Computed properties of IrPTe (P213)

This crystal was modelled from IrSbTe (P213) by replacing Sb by P.

Method
r2SCAN: meta-GGA DFT (our DFT code), gave the structure
HSE06: hybrid DFT (our DFT code), relaxed for itself

Computing times, on virtual CPUs of a shared AMD EPYC server
Method | k-points | One run
r2SCAN (our DFT code) | 4×4×4 | 39 s on 1 CPU
TASK (VASP) | 4×4×4 | not given
mBJ+SOC (VASP) | 4×4×4 | not given
M11 (VASP) | 2×2×2 | not given
HSE06 (our DFT code) | 3×3×3 | 56 s on 2 CPUs
One run is the wall time to compute the 12-atom cell from scratch, at fixed geometry with those k-points, plus any analysis of its bands, orbitals and charges, which differs between methods. Semilocal runs correct the energies, forces and stresses of HSE06 (our DFT code) for a coarse k-mesh, and a single run's time leaves them out.

Spin-orbit coupling is left out of the properties listed below, though the crystal holds Ir and Te. The formation energy's elemental references include orthorhombic P. For the thermal conductivity, force constants were fitted to randomly displaced supercells, with k-meshes of their own, for the phonons' Boltzmann equation with three-phonon, four-phonon and isotope scattering. The crystal is perfect, ordered and at its 0 K volume, and conduction and scattering by electrons are left out. With r2SCAN or PBEsol, half of about 90 measured crystals came within a fifth and nine in ten within a factor of 2, not counting the softest and most anharmonic, for which no value is given. A learned potential lacks long-range dipole forces, and is typically 10 to 25% from DFT. The HSE06 k-mesh is coarse, which can put its gap about 0.05 eV off.

Structure
The crystal is cubic (P213). Its primitive cell in extended XYZ format, in Å:
12
Lattice="6.0633 0 0 0 6.0633 0 0 0 6.0633" pbc="T T T"
P 3.751 3.751 3.751
P 5.344 2.312 0.719
P 0.719 5.344 2.312
P 2.312 0.719 5.344
Te 2.301 2.301 2.301
Te 0.731 3.762 5.333
Te 5.333 0.731 3.762
Te 3.762 5.333 0.731
Ir 0.123 0.123 0.123
Ir 2.909 5.941 3.154
Ir 3.154 2.909 5.941
Ir 5.941 3.154 2.909

Properties
Property | Method and value
Band gap (eV) | r2SCAN gives 1.11, HSE06 gives 1.53
Formation energy (eV/atom) | r2SCAN gives −0.579, HSE06 gives −0.704
Volume per atom (Å³) | r2SCAN gives 18.58, HSE06 gives 18.24
Mean lattice thermal conductivity at 300 K (W/(m K)) | r2SCAN gives 36.1

In r2SCAN the gap is indirect; the conduction edge is mainly P p and Te p. M11 typically makes a semiconductor's gap 4.2 eV too wide. The hybrid M11 in the program VASP disagrees on the band gap, giving 6.11 eV. Local-orbital LDA in the program SIESTA disagrees on the band gap, giving 0.71 eV.

Stability
At 0 K, r2SCAN finds no imaginary vibration at the zone centre.